Relaxed structures: InSiTe3

In InSiTe3, every In atom was replaced by Al, Ga or Tl. Each began in the structure of InSiTe3, and the atoms and the lattice relaxed within its symmetry.

InSiTe3 (C2/m), relaxed in r2SCAN+rVV10 (our DFT code):
{"group": "C2/m", "cell": {"a": 7.066, "b": 12.248, "c": 7.674, "beta": 107.62}, "sites": [["In", "4g", 0, 0.1669, 0], ["Si", "4i", 0.0525, 0.5, 0.1582], ["Te", "4i", 0.2464, 0, 0.2593], ["Te", "8j", 0.2447, 0.1696, 0.7414]]}

InSiTe3 (C2/m), relaxed in LDA (CP2K):
{"group": "C2/m", "cell": {"a": 6.992, "b": 12.116, "c": 7.516, "beta": 107.69}, "sites": [["In", "4g", 0, 0.167, 0], ["Si", "4i", 0.0528, 0.5, 0.1605], ["Te", "4i", 0.2448, 0, 0.2639], ["Te", "8j", 0.2423, 0.1708, 0.736]]}

AlSiTe3 (C2/m), relaxed in r2SCAN+rVV10 (our DFT code):
{"group": "C2/m", "cell": {"a": 6.855, "b": 11.881, "c": 7.53, "beta": 107.5}, "sites": [["Al", "4g", 0, 0.167, 0], ["Si", "4i", 0.0531, 0.5, 0.1592], ["Te", "4i", 0.2273, 0, 0.247], ["Te", "8j", 0.2409, 0.1774, 0.7541]]}

AlSiTe3 (C2/m), relaxed in rVV10 (our DFT code):
{"group": "C2/m", "cell": {"a": 6.955, "b": 12.054, "c": 7.533, "beta": 107.68}, "sites": [["Al", "4g", 0, 0.1671, 0], ["Si", "4i", 0.0536, 0.5, 0.1614], ["Te", "4i", 0.2281, 0, 0.2515], ["Te", "8j", 0.2394, 0.1775, 0.7492]]}

GaSiTe3 (C2/m), relaxed in r2SCAN+rVV10 (our DFT code):
{"group": "C2/m", "cell": {"a": 6.875, "b": 11.92, "c": 7.516, "beta": 107.49}, "sites": [["Ga", "4g", 0, 0.167, 0], ["Si", "4i", 0.0534, 0.5, 0.1608], ["Te", "4i", 0.2308, 0, 0.2509], ["Te", "8j", 0.2408, 0.1761, 0.7504]]}

GaSiTe3 (C2/m), relaxed in rVV10 (our DFT code):
{"group": "C2/m", "cell": {"a": 7.005, "b": 12.14, "c": 7.536, "beta": 107.89}, "sites": [["Ga", "4g", 0, 0.1672, 0], ["Si", "4i", 0.0542, 0.5, 0.1633], ["Te", "4i", 0.2351, 0, 0.2577], ["Te", "8j", 0.239, 0.175, 0.7423]]}

TlSiTe3 (C2/m), relaxed in r2SCAN+rVV10 (our DFT code):
{"group": "C2/m", "cell": {"a": 7.171, "b": 12.397, "c": 7.664, "beta": 108.45}, "sites": [["Si", "4i", 0.0548, 0.5, 0.1612], ["Te", "4i", 0.2395, 0.5, 0.7303], ["Te", "8j", 0.2426, 0.1657, 0.7301], ["Tl", "4g", 0, 0.1667, 0]]}

TlSiTe3 (C2/m), relaxed in rVV10 (our DFT code):
{"group": "C2/m", "cell": {"a": 7.425, "b": 12.634, "c": 7.687, "beta": 112.64}, "sites": [["Si", "4i", 0.0667, 0.5, 0.1672], ["Te", "4i", 0.2104, 0.5, 0.7138], ["Te", "8j", 0.2247, 0.1637, 0.7105], ["Tl", "4g", 0, 0.1684, 0]]}

TlSiTe3 (C2/m), relaxed in LDA (CP2K):
{"group": "C2/m", "cell": {"a": 7.121, "b": 12.257, "c": 7.452, "beta": 109.81}, "sites": [["Si", "4i", 0.0593, 0.5, 0.1657], ["Te", "4i", 0.2316, 0.5, 0.7187], ["Te", "8j", 0.2337, 0.1667, 0.7187], ["Tl", "4g", 0, 0.1665, 0]]}

AlSiTe3 (C2/m), held on the lattice of InSiTe3, relaxed in r2SCAN+rVV10 (our DFT code):
{"group": "C2/m", "cell": {"a": 7.067, "b": 12.247, "c": 7.674, "beta": 107.64}, "sites": [["Al", "4g", 0, 0.1671, 0], ["Si", "4i", 0.0521, 0.5, 0.1568], ["Te", "4i", 0.2288, 0, 0.2388], ["Te", "8j", 0.246, 0.1751, 0.7621]]}

AlSiTe3 (C2/m), held on the lattice of InSiTe3, relaxed in rVV10 (our DFT code):
{"group": "C2/m", "cell": {"a": 7.19, "b": 12.464, "c": 7.665, "beta": 107.93}, "sites": [["Al", "4g", 0, 0.1673, 0], ["Si", "4i", 0.0527, 0.5, 0.1595], ["Te", "4i", 0.2303, 0, 0.2439], ["Te", "8j", 0.2445, 0.175, 0.7564]]}
